Crystal record: Y2ZnGeO6 (R3)

Y2ZnGeO6 was built from Sc2ZnGeO6 (R3) by replacing Sc by Y.

HSE06: hybrid DFT (our DFT code), gave the structure
r2SCAN: meta-GGA DFT (our DFT code), relaxed for itself
HISS+SOC: hybrid DFT (our DFT code), relaxed for itself
SevenNet-0: machine-learned potential, relaxed for itself

Computing times, on virtual CPUs of a shared AMD EPYC server
Method | k-points | One run
HSE06 (our DFT code) | 6×6×6 | 84 s on 2 CPUs
r2SCAN (our DFT code) | 6×6×6 | 44 s on 1 CPU
MN15-L (VASP) | 6×6×6 | not given
r2SCAN+D3(BJ)-ATM (our DFT code) | 6×6×6 | 33 s on 1 CPU
HISS+SOC (our DFT code) | 3×3×3 | 2.2 min on 2 CPUs
HSE06+BSE (VASP) | 6×6×6 | not given
SevenNet-0 | n/a | under 1 s on 1 CPU
One run is the wall time to compute the 10-atom cell from scratch, at fixed geometry with those k-points, plus any analysis of its bands, orbitals and charges, which differs between methods. Semilocal runs correct the energies, forces and stresses of HISS+SOC (our DFT code) for a coarse k-mesh, and a single run's time leaves them out. The time of a method with +BSE in its name includes its semilocal bands and screening, but not the run whose gap it borrows.

HISS is a doubly range-separated hybrid on PBE, with exact exchange only at middle range.

data_Y2ZnGeO6
_symmetry_space_group_name_H-M 'R3'
_symmetry_Int_Tables_number 146
_cell_length_a 5.412
_cell_length_b 5.412
_cell_length_c 13.571
_cell_angle_alpha 90
_cell_angle_beta 90
_cell_angle_gamma 120
loop_
_atom_site_label
_atom_site_fract_x
_atom_site_fract_y
_atom_site_fract_z
O1 0.0727 0.3411 0.1237
O2 0.0343 0.6195 0.2833
Y1 0 0 0.2471
Y2 0 0 0.7495
Zn1 0 0 0.016
Ge1 0 0 0.5263

Y has 6 O at 2.21 to 2.38 Å; Zn has 6 O at 2.02 to 2.23 Å; Ge has 6 O at 1.87 to 1.94 Å.

Band gap (eV): HSE06 gives 5.27, r2SCAN gives 4.21, HISS+SOC gives 6.46
Formation energy (eV/atom): HSE06 gives −2.656, r2SCAN gives −2.797, SevenNet-0 gives −2.565
Volume per atom (Å³): HSE06 gives 11.47, r2SCAN gives 11.36, HISS+SOC gives 11.28, SevenNet-0 gives 11.94
Bulk modulus (GPa): HISS+SOC gives 137, SevenNet-0 gives 115
Harmonic-mean electron mass (m_e): r2SCAN gives 0.478, HISS+SOC gives 0.465
Shear modulus (GPa): HISS+SOC gives 69, SevenNet-0 gives 52
Debye temperature from elasticity (K): HISS+SOC gives 500, SevenNet-0 gives 439

In HSE06 the gap is indirect. Excitons were added by the Bethe-Salpeter equation (HSE06+BSE, in VASP), on r2SCAN bands moved rigidly to the gap of HSE06. The equation's k-mesh and limited bands can put its refractive index 5% off, or 10% near the absorption edge. HSE06's gap is often 1 to 3 eV too narrow in a wide-gap crystal, and about 1 eV in a thin film, which puts the excitons too low by as much, and an index up to 15% too high. In HSE06+BSE, the mean refractive index at 589 nm is 2.04.

At 0 K, HSE06 finds no imaginary vibration at the zone centre.